Relaxed structures: Sr2Cu3O5

In Sr2Cu3O5, every Cu atom was replaced by Fe, Co or Ni. Each began in the structure of Sr2Cu3O5, and the atoms and the lattice relaxed within its symmetry.

Sr2Cu3O5 (Immm), unstable to distortion according to a learned potential, relaxed in PBEsol (VASP):
{"group": "Immm", "cell": {"a": 3.41, "b": 3.914, "c": 18.353}, "sites": [["Cu", "2a", 0, 0, 0], ["Cu", "4i", 0, 0, 0.2128], ["O", "2d", 0, 0.5, 0], ["O", "4i", 0, 0, 0.1041], ["O", "4j", 0, 0.5, 0.2204], ["Sr", "4i", 0, 0, 0.3939]]}

Sr2Fe3O5 (Immm), held on the lattice of Sr2Cu3O5, spin-polarized, relaxed in PBEsol (VASP):
{"group": "Immm", "cell": {"a": 3.41, "b": 3.914, "c": 18.353}, "sites": [["Fe", "2a", 0, 0, 0], ["Fe", "4i", 0, 0, 0.2146], ["O", "2d", 0, 0.5, 0], ["O", "4i", 0, 0, 0.1032], ["O", "4j", 0, 0.5, 0.2143], ["Sr", "4i", 0, 0, 0.3969]]}
